Relaxed structures: Cu2SnS3

The outermost plane of S on both faces of a (010) film of Cu2SnS3 was replaced by O, Se or Te. The film has 12 atoms in its cell. They relaxed, at the in-plane lattice that an earlier step gave it.

A (010) film of Cu2SnS3, about 11 Å thick (on the ordered crystal's own axes), relaxed in PBEsol:
12
Lattice="5.3341 0 0 0 3.8504 0 0 0 22.7749" pbc="T T F"
S 1.194 1.925 6.445
Cu 0.312 0 7.066
Sn 2.41 1.925 8.513
S 4.023 0 8.568
Cu 5.278 0 10.485
S 1.129 1.925 10.574
S 3.796 0 12.201
Cu 2.611 1.925 12.29
S 1.356 1.925 14.207
Sn 5.077 0 14.262
Cu 2.979 1.925 15.709
S 3.861 0 16.33

A (010) film of Cu2SnS3, about 11 Å thick (on the ordered crystal's own axes), relaxed in r2SCAN:
12
Lattice="5.3341 0 0 0 3.8504 0 0 0 22.7749" pbc="T T F"
S 1.218 1.925 6.388
Cu 0.286 0 6.998
S 4.007 0 8.537
Sn 2.406 1.925 8.462
Cu 5.274 0 10.49
S 1.154 1.925 10.527
S 3.821 0 12.248
Cu 2.607 1.925 12.285
S 1.34 1.925 14.238
Sn 5.073 0 14.313
Cu 2.953 1.925 15.777
S 3.886 0 16.387

A (010) film of Cu2SnS3, about 11 Å thick (on the ordered crystal's own axes), with O for the outermost S, relaxed in PBEsol:
12
Lattice="5.3341 0 0 0 3.8504 0 0 0 22.8865" pbc="T T F"
O 1.102 1.925 7.159
Cu 0.611 0 7.282
S 4.025 0 8.464
Sn 2.396 1.925 8.682
Cu 5.178 0 10.465
S 1.034 1.925 10.699
S 3.701 0 12.188
Cu 2.511 1.925 12.421
Sn 5.063 0 14.205
S 1.358 1.925 14.422
Cu 3.278 1.925 15.604
O 3.769 0 15.728

A (010) film of Cu2SnS3, about 11 Å thick (on the ordered crystal's own axes), with O for the outermost S, relaxed in r2SCAN:
12
Lattice="5.3341 0 0 0 3.8504 0 0 0 22.8865" pbc="T T F"
O 1.115 1.925 7.117
Cu 0.616 0 7.192
S 3.998 0 8.425
Sn 2.39 1.925 8.636
Cu 5.168 0 10.461
S 1.058 1.925 10.654
S 3.725 0 12.232
Cu 2.501 1.925 12.426
Sn 5.057 0 14.251
S 1.331 1.925 14.462
Cu 3.283 1.925 15.695
O 3.782 0 15.77

A (010) film of Cu2SnS3, about 11 Å thick (on the ordered crystal's own axes), with Se for the outermost S, relaxed in PBEsol:
12
Lattice="5.3341 0 0 0 3.8504 0 0 0 22.8865" pbc="T T F"
Se 1.234 1.925 6.283
Cu 0.208 0 7.128
Sn 2.406 1.925 8.515
S 4.022 0 8.685
Cu 5.316 0 10.578
S 1.16 1.925 10.602
S 3.827 0 12.284
Cu 2.649 1.925 12.308
S 1.354 1.925 14.201
Sn 5.073 0 14.372
Cu 2.875 1.925 15.758
Se 3.901 0 16.604

A (010) film of Cu2SnS3, about 11 Å thick (on the ordered crystal's own axes), with Se for the outermost S, relaxed in r2SCAN:
12
Lattice="5.3341 0 0 0 3.8504 0 0 0 22.8865" pbc="T T F"
Se 1.262 1.925 6.233
Cu 0.184 0 7.055
Sn 2.405 1.925 8.473
S 4.009 0 8.645
Cu 5.307 0 10.58
S 1.178 1.925 10.559
S 3.845 0 12.328
Cu 2.64 1.925 12.306
S 1.342 1.925 14.242
Sn 5.072 0 14.413
Cu 2.851 1.925 15.831
Se 3.93 0 16.653

A (010) film of Cu2SnS3, about 11 Å thick (on the ordered crystal's own axes), with Te for the outermost S, relaxed in PBEsol:
12
Lattice="5.3341 0 0 0 3.8504 0 0 0 22.8865" pbc="T T F"
Te 1.26 1.925 5.998
Cu 0.086 0 7.067
Sn 2.42 1.925 8.484
S 4.037 0 8.729
Cu 0.022 0 10.6
S 1.186 1.925 10.589
S 3.853 0 12.298
Cu 2.689 1.925 12.286
S 1.37 1.925 14.158
Sn 5.087 0 14.402
Cu 2.753 1.925 15.819
Te 3.927 0 16.889

A (010) film of Cu2SnS3, about 11 Å thick (on the ordered crystal's own axes), with Te for the outermost S, relaxed in r2SCAN:
12
Lattice="5.3341 0 0 0 3.8504 0 0 0 22.8865" pbc="T T F"
Te 1.287 1.925 5.949
Cu 0.071 0 7.001
Sn 2.418 1.925 8.44
S 4.024 0 8.687
S 1.203 1.925 10.542
Cu 0.009 0 10.607
S 3.87 0 12.344
Cu 2.676 1.925 12.279
S 1.357 1.925 14.199
Sn 5.085 0 14.446
Cu 2.738 1.925 15.886
Te 3.955 0 16.938
